Relaxed structures: BaH2Cu3V2O10

Biaxial strain was applied to BaH2Cu3V2O10 in the (010) plane. Positive strain is tensile. The atoms and the rest of the lattice relaxed, so that the only stress is the imposed one.

BaH2Cu3V2O10 (C2/m), relaxed in PBEsol (VASP):
{"group": "C2/m", "cell": {"a": 10.183, "b": 5.979, "c": 7.788, "beta": 119.01}, "sites": [["Ba", "2c", 0, 0, 0.5], ["Cu", "2a", 0, 0, 0], ["Cu", "4e", 0.25, 0.25, 0], ["H", "4i", 0.232, 0.5, 0.7231], ["O", "4i", 0.1611, 0.5, 0.5208], ["O", "4i", 0.2107, 0, 0.1183], ["O", "4i", 0.214, 0.5, 0.207], ["O", "8j", 0.0311, 0.2554, 0.817], ["V", "4i", 0.078, 0.5, 0.2725]]}

BaH2Cu3V2O10 (C2/m), -1% biaxial strain in the (010) plane, relaxed in PBEsol (VASP):
{"group": "C2/m", "cell": {"a": 10.082, "b": 6.058, "c": 7.711, "beta": 119.01}, "sites": [["Ba", "2c", 0, 0, 0.5], ["Cu", "2a", 0, 0, 0], ["Cu", "4e", 0.25, 0.25, 0], ["H", "4i", 0.232, 0.5, 0.7226], ["O", "4i", 0.1653, 0.5, 0.5228], ["O", "4i", 0.2113, 0, 0.1165], ["O", "4i", 0.2138, 0.5, 0.2035], ["O", "8j", 0.0302, 0.2567, 0.8153], ["V", "4i", 0.078, 0.5, 0.2722]]}

BaH2Cu3V2O10 (C2/m), +1% biaxial strain in the (010) plane, relaxed in PBEsol (VASP):
{"group": "C2/m", "cell": {"a": 10.286, "b": 5.904, "c": 7.867, "beta": 119.01}, "sites": [["Ba", "2c", 0, 0, 0.5], ["Cu", "2a", 0, 0, 0], ["Cu", "4e", 0.25, 0.25, 0], ["H", "4i", 0.2321, 0.5, 0.724], ["O", "4i", 0.1571, 0.5, 0.5185], ["O", "4i", 0.2102, 0, 0.1201], ["O", "4i", 0.2139, 0.5, 0.2104], ["O", "8j", 0.032, 0.2541, 0.8188], ["V", "4i", 0.0778, 0.5, 0.2727]]}

BaH2Cu3V2O10 (C2/m), +2% biaxial strain in the (010) plane, relaxed in PBEsol (VASP):
{"group": "C2/m", "cell": {"a": 10.388, "b": 5.835, "c": 7.944, "beta": 119.01}, "sites": [["Ba", "2c", 0, 0, 0.5], ["Cu", "2a", 0, 0, 0], ["Cu", "4e", 0.25, 0.25, 0], ["H", "4i", 0.2323, 0.5, 0.7254], ["O", "4i", 0.1531, 0.5, 0.5158], ["O", "4i", 0.21, 0, 0.1216], ["O", "4i", 0.2137, 0.5, 0.2135], ["O", "8j", 0.033, 0.2527, 0.8207], ["V", "4i", 0.0773, 0.5, 0.2726]]}

BaH2Cu3V2O10 (C2/m), +2% biaxial strain in the (010) plane, other dimensions held, relaxed in PBEsol (VASP):
{"group": "C2/m", "cell": {"a": 10.388, "b": 5.978, "c": 7.944, "beta": 119.01}, "sites": [["Ba", "2c", 0, 0, 0.5], ["Cu", "2a", 0, 0, 0], ["Cu", "4e", 0.25, 0.25, 0], ["H", "4i", 0.2328, 0.5, 0.7295], ["O", "4i", 0.1523, 0.5, 0.5154], ["O", "4i", 0.2096, 0, 0.1182], ["O", "4i", 0.2116, 0.5, 0.2143], ["O", "8j", 0.0343, 0.2555, 0.8203], ["V", "4i", 0.0749, 0.5, 0.2724]]}
